Crystal record: W3Mo3Rh2 (P-4m2)

W3Mo3Rh2 was modelled from W3Mo3Pt2 (P-4m2; itself made from Mo3Pt by substitution) by replacing Pt by Rh.

r2SCAN: meta-GGA DFT (our DFT code), gave the structure
HSE06: hybrid DFT (our DFT code), relaxed for itself
PBEsol: plane-wave DFT (our DFT code), relaxed for itself
PET-OMat-S: machine-learned potential, relaxed for itself

Computing times, on virtual CPUs of a shared AMD EPYC server
Method | k-points | One run
r2SCAN (our DFT code) | 9×9×5 | 61 s on 1 CPU
r2SCAN (GPAW) | 9×9×5 | not given
PBEsol (our DFT code) | 9×9×5 | 37 s on 1 CPU
r2SCAN+SOC (our DFT code) | 9×9×5 | 81 s on 2 CPUs
HSE06 (our DFT code) | 7×7×4 | 59 s on 4 CPUs
PET-OMat-S | n/a | under 1 s on 1 CPU
One run is the wall time to compute the 8-atom cell from scratch, at fixed geometry with those k-points, plus any analysis of its bands, orbitals and charges, which differs between methods.

A machine-learned potential finds that this structure, once disturbed, distorts and gains at least 5 meV per atom. HSE06 tends to make a metal's bands too wide and its moments too large, so a GGA is often nearer to measurement. The density of states is a broadened average over interpolated bands, and can be 20% or more from the value at the Fermi level itself.

The crystal is tetragonal (P-4m2). Its primitive cell in POSCAR format:
W3Mo3Rh2
1.0
3.9444 0 0
0 3.9444 0
0 0 7.8397
Mo W Rh
3 3 2
Direct
0 0.5 0.2505
0.5 0.5 0.5
0.5 0 0.7495
0.5 0.5 0
0.5 0 0.2506
0 0.5 0.7494
0 0 0
0 0 0.5

Property | r2SCAN | HSE06 | PBEsol | PET-OMat-S
Formation energy (eV/atom) | 0.142 | 0.162 | 0.094 | 0.101
Volume per atom (Å³) | 15.25 | 15.05 | 15.01 | 15.54
Bulk modulus (GPa) | n/a | n/a | 296 | 269
Density of states at E_F (states/eV per atom) | 1.04 | 0.79 | 1.06 | n/a
Highest phonon at Γ (cm⁻¹) | n/a | n/a | 246 | 237

It has no band gap in r2SCAN, and the states at the Fermi level are mainly Mo d, W d and Rh d. It has none in HSE06 either.

At 0 K, PBEsol finds no imaginary vibration at the zone centre, though PET-OMat-S finds it unstable, with imaginary vibration in a supercell of 32 atoms (down to 55i cm⁻¹). In r2SCAN it is unstable against its elements.